Crystal record: Pt2I3Br2Cl (P1)

Pt2I3Br2Cl was built from PtI3 (C2/c) by replacing 33.3% of the I by Br in an ordered pattern, then replacing 25% of the I by Cl in an ordered pattern.

How was it computed?
We optimised the atoms and lattice with plane-wave r2SCAN in VASP. We then ran the hybrid HSE06 (Quantum ESPRESSO) on the result. For comparison we relaxed it with PBEsol (GPAW).

Computing times, on virtual CPUs of a shared Intel Xeon server
Method | k-points | One run
r2SCAN (VASP) | 4×4×2 | not given
r2SCAN (GPAW) | 4×4×2 | 26 min on 8 CPUs
PBEsol (GPAW) | 4×4×2 | 4.5 min on 6 CPUs
mBEEF (VASP) | 4×4×2 | not given
B1WC (VASP) | 2×2×1 | not given
HSE06 (Quantum ESPRESSO) | 2×2×1 | not given
One run is the wall time to compute the 16-atom cell from scratch, at fixed geometry with those k-points, plus any analysis of its bands, orbitals and charges, which differs between methods.

Spin-orbit coupling is left out of the properties listed below, though the crystal holds I and Pt. The formation energy's elemental references include the Br2 molecule and the I2 molecule.

What does the calculation predict?
Method | Band gap (eV) | Formation energy (eV/atom) | Volume per atom (Å³) | Harmonic-mean electron mass (m_e)
r2SCAN | 0.43 | −0.431 | 31.77 | 0.532
HSE06 | 1.01 | n/a | n/a | n/a
PBEsol | 0.24 | −0.400 | 29.61 | n/a

In r2SCAN the gap is nearly direct; the valence edge is mainly I p and Pt d; the conduction edge is mainly Pt d and Br p.

What is known of its stability?
At 0 K, the machine-learned potential PET-OMat-S+D3(BJ) finds no imaginary vibration in a supercell of 64 atoms.

Where are the atoms?
The crystal is triclinic (P1). Its primitive cell in extended XYZ format, in Å:
16
Lattice="3.4818 -5.9424 -0.014 3.3124 5.8408 -0.024 -2.5145 0.0272 12.7161" pbc="T T T"
I 2.605 -3.176 7.902
I 1.677 3.143 4.822
I 3.77 3.004 1.499
I 3.907 -0.822 1.737
I 0.274 0.582 10.94
I 2.66 0.643 8.051
Cl 0.728 -3.094 11.297
Cl 1.61 -0.454 4.401
Br 0.785 1.233 1.528
Br 3.488 -1.273 11.118
Br 4.631 1.236 4.701
Br -0.392 -1.386 8.023
Pt 2.619 -2.957 12.681
Pt 3.755 2.799 6.386
Pt 2.707 1.172 3.122
Pt 1.552 -1.283 9.554